Computed properties of BaRh2AlAs (I4mm)

BaRh2AlAs was built from BaRh2SnAs (I4mm) by replacing Sn by Al.

How was it computed?
r2SCAN: meta-GGA DFT, gave the structure
HSE06: hybrid DFT, relaxed for itself

Computing times, on virtual CPUs of a shared AMD EPYC server
Method | k-points | One run
r2SCAN | 10×10×10 | 93 s on 1 CPU
r2SCAN+SOC | 10×10×10 | 3 min on 1 CPU
HSE06 | 8×8×8 | 72 s on 6 CPUs
HSE12 | 8×8×8 | 92 s on 6 CPUs
PBEsol+DMFT (w2dynamics) | 10×10×10 | not given
One run is the wall time to compute the 5-atom cell from scratch, at fixed geometry with those k-points, plus any analysis of its bands, orbitals and charges, which differs between methods. DMFT's k-points and times are for primitive cells, which can have fewer atoms, and one run covers its bands and all the iterations of its loop.

The plasma energy is the unscreened one, from the bands' slopes on the Fermi surface, which was sampled on a fine grid of its own, and not on the k-mesh. It is not the plasmon's energy, which is shifted by transitions between bands. Among metals that have been measured, Drude fits to optical data mostly come within 10% of such values for simple and noble metals. They are up to about 40% lower for transition metals and their compounds, and lower still for strongly correlated ones. The mean over directions is a root mean square. The resistivity is only the part that phonons cause in a perfect, ordered crystal, by the Boltzmann equation with harmonic phonons and no thermal expansion. In tests, half of 74 compounds measured 1.1 to 2 times r2SCAN's value, or 1.2 to 2.1 times PBEsol's, in part from their defects. A quarter measured more, carbides often several times as much, and a few about a third less than was computed. The mean over directions is the inverse of the mean conductivity, and is near a polycrystal's value. HSE06 tends to make a metal's bands too wide and its moments too large, so a GGA is often nearer to measurement.

Where are the atoms?
data_BaRh2AlAs
_symmetry_space_group_name_H-M 'I4mm'
_symmetry_Int_Tables_number 107
_cell_length_a 4.222
_cell_length_b 4.222
_cell_length_c 12.017
_cell_angle_alpha 90
_cell_angle_beta 90
_cell_angle_gamma 90
loop_
_atom_site_label
_atom_site_fract_x
_atom_site_fract_y
_atom_site_fract_z
As1 0 0 0.3661
Rh1 0 0.5 0.2649
Al1 0 0 0.6661
Ba1 0 0 0.0039

What does the calculation predict?
Formation energy (eV/atom): r2SCAN gives −0.874, HSE06 gives −0.972
Volume per atom (Å³): r2SCAN gives 21.42, HSE06 gives 21.12
Resistivity from phonons at 300 K (mean over directions), in μΩ cm: r2SCAN gives 24.0
Drude plasma energy (mean over directions), in eV: r2SCAN gives 3.22

It has no band gap in r2SCAN. It has none in HSE06 or HSE12 either. Dynamical mean-field theory (PBEsol+DMFT in w2dynamics; U = 4.5 eV and J = 0.67 eV on Rh d; a static U of 2 eV on As p) describes the paramagnet at 600 K. Such results depend on U and J, and some true Mott insulators stay metals. The paramagnet is a Fermi liquid. It has a mass enhancement of 1.1 and no large unscreened d moment.

What is known of its stability?
At 0 K, r2SCAN finds no imaginary vibration in a supercell of 135 atoms.